Relaxed structures: C4H5BrN2O

Hydrostatic pressure was applied to C4H5BrN2O. The atoms and the lattice relaxed at each pressure.

C4H5BrN2O (P-1), relaxed in r2SCAN+rVV10 (our DFT code):
{"group": "P-1", "cell": {"a": 6.224, "b": 7.03, "c": 7.207, "alpha": 78.89, "beta": 81.09, "gamma": 64.32}, "sites": [["Br", "2i", 0.1612, 0.3543, 0.2927], ["C", "2i", 0.2963, 0.8087, 0.3861], ["C", "2i", 0.3481, 0.8992, 0.8559], ["C", "2i", 0.433, 0.1096, 0.2443], ["C", "2i", 0.4588, 0.9047, 0.2873], ["H", "2i", 0.1236, 0.7652, 0.9894], ["H", "2i", 0.1421, 0.8552, 0.305], ["H", "2i", 0.2294, 0.8613, 0.5251], ["H", "2i", 0.3862, 0.5944, 0.8806], ["H", "2i", 0.3879, 0.6355, 0.4045], ["N", "2i", 0.197, 0.0996, 0.8696], ["N", "2i", 0.2958, 0.732, 0.9359], ["O", "2i", 0.3226, 0.2242, 0.7801]]}

C4H5BrN2O (P-1), relaxed in LDA (CP2K):
{"group": "P-1", "cell": {"a": 6.004, "b": 6.889, "c": 7.095, "alpha": 79.45, "beta": 82.39, "gamma": 64.42}, "sites": [["Br", "2i", 0.1564, 0.3578, 0.2956], ["C", "2i", 0.2946, 0.8031, 0.3879], ["C", "2i", 0.3428, 0.9015, 0.8556], ["C", "2i", 0.4348, 0.1072, 0.2462], ["C", "2i", 0.46, 0.8992, 0.2896], ["H", "2i", 0.1093, 0.7687, 0.9985], ["H", "2i", 0.1308, 0.8505, 0.3047], ["H", "2i", 0.2277, 0.8561, 0.5302], ["H", "2i", 0.3851, 0.5875, 0.8852], ["H", "2i", 0.3881, 0.6248, 0.4065], ["N", "2i", 0.1887, 0.1072, 0.8691], ["N", "2i", 0.2876, 0.7335, 0.9347], ["O", "2i", 0.3156, 0.2323, 0.7797]]}

C4H5BrN2O (P-1), at 1 GPa, relaxed in r2SCAN+D3(BJ) (our DFT code):
{"group": "P-1", "cell": {"a": 6.167, "b": 6.84, "c": 7.035, "alpha": 79.43, "beta": 80.99, "gamma": 65.07}, "sites": [["Br", "2i", 0.1528, 0.3554, 0.288], ["C", "2i", 0.2895, 0.8003, 0.3935], ["C", "2i", 0.3494, 0.9009, 0.8539], ["C", "2i", 0.4281, 0.1075, 0.245], ["C", "2i", 0.4543, 0.8979, 0.2921], ["H", "2i", 0.1225, 0.7627, 0.9905], ["H", "2i", 0.1339, 0.8481, 0.3122], ["H", "2i", 0.2238, 0.8539, 0.5361], ["H", "2i", 0.3779, 0.6241, 0.4109], ["H", "2i", 0.3871, 0.5887, 0.8809], ["N", "2i", 0.1962, 0.1055, 0.863], ["N", "2i", 0.2956, 0.7302, 0.9363], ["O", "2i", 0.3239, 0.2332, 0.7722]]}

C4H5BrN2O (P-1), at 1 GPa, relaxed in rVV10 (our DFT code):
{"group": "P-1", "cell": {"a": 6.146, "b": 6.815, "c": 7.077, "alpha": 79.91, "beta": 81.37, "gamma": 65.28}, "sites": [["Br", "2i", 0.148, 0.3579, 0.2888], ["C", "2i", 0.288, 0.7975, 0.396], ["C", "2i", 0.3495, 0.9007, 0.8526], ["C", "2i", 0.4275, 0.1065, 0.2466], ["C", "2i", 0.4536, 0.896, 0.2948], ["H", "2i", 0.1227, 0.76, 0.991], ["H", "2i", 0.1307, 0.8441, 0.3149], ["H", "2i", 0.2225, 0.8521, 0.5387], ["H", "2i", 0.3773, 0.6196, 0.4134], ["H", "2i", 0.3893, 0.5842, 0.8806], ["N", "2i", 0.1931, 0.1066, 0.8622], ["N", "2i", 0.2974, 0.7277, 0.9361], ["O", "2i", 0.3216, 0.2381, 0.7696]]}

C4H5BrN2O (P-1), at 1 GPa, relaxed in r2SCAN+rVV10 (our DFT code):
{"group": "P-1", "cell": {"a": 6.238, "b": 6.866, "c": 6.921, "alpha": 77.4, "beta": 80.21, "gamma": 64.24}, "sites": [["Br", "2i", 0.1564, 0.3537, 0.291], ["C", "2i", 0.2866, 0.7981, 0.3885], ["C", "2i", 0.3473, 0.9037, 0.8514], ["C", "2i", 0.4304, 0.1046, 0.2462], ["C", "2i", 0.454, 0.8944, 0.2893], ["H", "2i", 0.1193, 0.7633, 0.9848], ["H", "2i", 0.1334, 0.8532, 0.302], ["H", "2i", 0.2186, 0.8474, 0.5342], ["H", "2i", 0.3719, 0.6201, 0.4065], ["H", "2i", 0.386, 0.5907, 0.875], ["N", "2i", 0.1961, 0.1092, 0.864], ["N", "2i", 0.2917, 0.7316, 0.9302], ["O", "2i", 0.3254, 0.2376, 0.7762]]}

C4H5BrN2O (P-1), at 1 GPa, relaxed in LDA (CP2K):
{"group": "P-1", "cell": {"a": 5.992, "b": 6.748, "c": 6.861, "alpha": 79.11, "beta": 82.12, "gamma": 64.71}, "sites": [["Br", "2i", 0.1514, 0.3585, 0.294], ["C", "2i", 0.2884, 0.7963, 0.3923], ["C", "2i", 0.3433, 0.9027, 0.854], ["C", "2i", 0.432, 0.1053, 0.2472], ["C", "2i", 0.4564, 0.8932, 0.2919], ["H", "2i", 0.1072, 0.7657, 0.9987], ["H", "2i", 0.1237, 0.848, 0.307], ["H", "2i", 0.2228, 0.8477, 0.5402], ["H", "2i", 0.3777, 0.6146, 0.4099], ["H", "2i", 0.3853, 0.5821, 0.8837], ["N", "2i", 0.1887, 0.1121, 0.8661], ["N", "2i", 0.2861, 0.7311, 0.9335], ["O", "2i", 0.3178, 0.2404, 0.7768]]}

C4H5BrN2O (P-1), at 2 GPa, relaxed in r2SCAN+rVV10 (our DFT code):
{"group": "P-1", "cell": {"a": 6.208, "b": 6.768, "c": 6.772, "alpha": 76.73, "beta": 80.29, "gamma": 64.06}, "sites": [["Br", "2i", 0.1539, 0.3536, 0.2914], ["C", "2i", 0.284, 0.7919, 0.3897], ["C", "2i", 0.346, 0.9058, 0.8499], ["C", "2i", 0.4304, 0.102, 0.2477], ["C", "2i", 0.4535, 0.8887, 0.2902], ["H", "2i", 0.117, 0.7618, 0.9852], ["H", "2i", 0.1267, 0.8557, 0.3027], ["H", "2i", 0.2203, 0.8354, 0.5408], ["H", "2i", 0.3659, 0.6113, 0.4038], ["H", "2i", 0.3859, 0.5875, 0.8735], ["N", "2i", 0.1945, 0.1145, 0.8632], ["N", "2i", 0.2896, 0.7307, 0.9281], ["O", "2i", 0.3251, 0.2452, 0.7763]]}

C4H5BrN2O (P-1), at 2 GPa, relaxed in LDA (CP2K):
{"group": "P-1", "cell": {"a": 6.031, "b": 6.677, "c": 6.677, "alpha": 77.71, "beta": 81.35, "gamma": 64.33}, "sites": [["Br", "2i", 0.1507, 0.3564, 0.2945], ["C", "2i", 0.2854, 0.7891, 0.3923], ["C", "2i", 0.3421, 0.9056, 0.8524], ["C", "2i", 0.4322, 0.1014, 0.2481], ["C", "2i", 0.4556, 0.8863, 0.2916], ["H", "2i", 0.1051, 0.7638, 0.9971], ["H", "2i", 0.1187, 0.8525, 0.3061], ["H", "2i", 0.2238, 0.8318, 0.5477], ["H", "2i", 0.3686, 0.6052, 0.4045], ["H", "2i", 0.3864, 0.5803, 0.8807], ["N", "2i", 0.1877, 0.1178, 0.8655], ["N", "2i", 0.2839, 0.7307, 0.9305], ["O", "2i", 0.3182, 0.2486, 0.7775]]}

C4H5BrN2O (P-1), at 3 GPa, relaxed in r2SCAN+rVV10 (our DFT code):
{"group": "P-1", "cell": {"a": 6.212, "b": 6.642, "c": 6.694, "alpha": 75.93, "beta": 63.82, "gamma": 79.99}, "sites": [["Br", "2i", 0.1524, 0.2923, 0.3531], ["C", "2i", 0.2814, 0.3893, 0.7873], ["C", "2i", 0.3449, 0.8479, 0.908], ["C", "2i", 0.4305, 0.2488, 0.0997], ["C", "2i", 0.4531, 0.2901, 0.8837], ["H", "2i", 0.115, 0.9833, 0.7607], ["H", "2i", 0.1248, 0.2989, 0.8554], ["H", "2i", 0.2163, 0.5434, 0.8299], ["H", "2i", 0.3609, 0.4043, 0.6043], ["H", "2i", 0.3863, 0.8709, 0.5854], ["N", "2i", 0.1931, 0.862, 0.1193], ["N", "2i", 0.2875, 0.9246, 0.7306], ["O", "2i", 0.3248, 0.7765, 0.2519]]}

C4H5BrN2O (P-1), at 3 GPa, relaxed in LDA (CP2K):
{"group": "P-1", "cell": {"a": 6.038, "b": 6.562, "c": 6.609, "alpha": 76.61, "beta": 64.14, "gamma": 81.12}, "sites": [["Br", "2i", 0.1509, 0.2948, 0.3544], ["C", "2i", 0.2826, 0.3918, 0.784], ["C", "2i", 0.3405, 0.8507, 0.9082], ["C", "2i", 0.4333, 0.2491, 0.0982], ["C", "2i", 0.4551, 0.291, 0.8807], ["H", "2i", 0.1024, 0.9954, 0.7628], ["H", "2i", 0.1158, 0.3027, 0.8528], ["H", "2i", 0.221, 0.5501, 0.8245], ["H", "2i", 0.3623, 0.4046, 0.5979], ["H", "2i", 0.3849, 0.8782, 0.5789], ["N", "2i", 0.1871, 0.8653, 0.1228], ["N", "2i", 0.2807, 0.9268, 0.731], ["O", "2i", 0.3191, 0.7789, 0.2555]]}

C4H5BrN2O (P-1), at 4 GPa, relaxed in r2SCAN+D3(BJ) (our DFT code) (doubtful: two programs disagree under rVV10):
{"group": "P-1", "cell": {"a": 6.166, "b": 6.572, "c": 6.605, "alpha": 77.35, "beta": 64.54, "gamma": 80.22}, "sites": [["Br", "2i", 0.1471, 0.2875, 0.3571], ["C", "2i", 0.2771, 0.3958, 0.7884], ["C", "2i", 0.3474, 0.8481, 0.9059], ["C", "2i", 0.426, 0.2476, 0.1023], ["C", "2i", 0.4494, 0.2937, 0.8848], ["H", "2i", 0.1158, 0.984, 0.7592], ["H", "2i", 0.1243, 0.303, 0.8459], ["H", "2i", 0.2063, 0.547, 0.8427], ["H", "2i", 0.3582, 0.4184, 0.6043], ["H", "2i", 0.387, 0.8718, 0.5811], ["N", "2i", 0.1936, 0.8577, 0.1191], ["N", "2i", 0.2899, 0.9279, 0.7275], ["O", "2i", 0.3261, 0.7697, 0.2527]]}

C4H5BrN2O (P-1), at 4 GPa, relaxed in rVV10 (our DFT code) (doubtful: two programs disagree under rVV10):
{"group": "P-1", "cell": {"a": 6.149, "b": 6.596, "c": 6.625, "alpha": 78.37, "beta": 80.76, "gamma": 65.05}, "sites": [["Br", "2i", 0.1422, 0.3598, 0.2864], ["C", "2i", 0.2768, 0.7878, 0.3998], ["C", "2i", 0.3484, 0.9039, 0.8488], ["C", "2i", 0.4249, 0.1032, 0.2481], ["C", "2i", 0.4488, 0.8853, 0.2966], ["H", "2i", 0.1165, 0.7561, 0.9869], ["H", "2i", 0.122, 0.8418, 0.309], ["H", "2i", 0.2071, 0.8438, 0.5507], ["H", "2i", 0.3595, 0.6032, 0.4219], ["H", "2i", 0.388, 0.5763, 0.874], ["N", "2i", 0.1917, 0.1173, 0.8572], ["N", "2i", 0.2922, 0.7241, 0.9312], ["O", "2i", 0.3246, 0.254, 0.7665]]}

C4H5BrN2O (P-1), at 4 GPa, relaxed in r2SCAN+rVV10 (our DFT code):
{"group": "P-1", "cell": {"a": 6.216, "b": 6.537, "c": 6.63, "alpha": 75.19, "beta": 63.72, "gamma": 79.69}, "sites": [["Br", "2i", 0.152, 0.292, 0.3528], ["C", "2i", 0.2772, 0.3892, 0.785], ["C", "2i", 0.3439, 0.8459, 0.91], ["C", "2i", 0.4304, 0.2495, 0.0977], ["C", "2i", 0.4517, 0.2902, 0.8798], ["H", "2i", 0.1129, 0.9797, 0.7599], ["H", "2i", 0.1256, 0.2918, 0.8508], ["H", "2i", 0.2047, 0.542, 0.8347], ["H", "2i", 0.3554, 0.4126, 0.5992], ["H", "2i", 0.3861, 0.8675, 0.5842], ["N", "2i", 0.1926, 0.8603, 0.1236], ["N", "2i", 0.2856, 0.9214, 0.7306], ["O", "2i", 0.3257, 0.7758, 0.2576]]}

C4H5BrN2O (P-1), at 4 GPa, relaxed in LDA (CP2K):
{"group": "P-1", "cell": {"a": 6.051, "b": 6.473, "c": 6.557, "alpha": 75.34, "beta": 63.79, "gamma": 80.87}, "sites": [["Br", "2i", 0.1527, 0.2979, 0.3521], ["C", "2i", 0.28, 0.3885, 0.7803], ["C", "2i", 0.3381, 0.848, 0.9109], ["C", "2i", 0.4355, 0.2509, 0.0949], ["C", "2i", 0.4552, 0.2892, 0.8759], ["H", "2i", 0.0988, 0.9908, 0.7622], ["H", "2i", 0.1165, 0.2931, 0.8508], ["H", "2i", 0.2131, 0.547, 0.8234], ["H", "2i", 0.3583, 0.4072, 0.5914], ["H", "2i", 0.3832, 0.8735, 0.5782], ["N", "2i", 0.1865, 0.8661, 0.1272], ["N", "2i", 0.276, 0.9195, 0.7322], ["O", "2i", 0.3199, 0.7825, 0.2614]]}
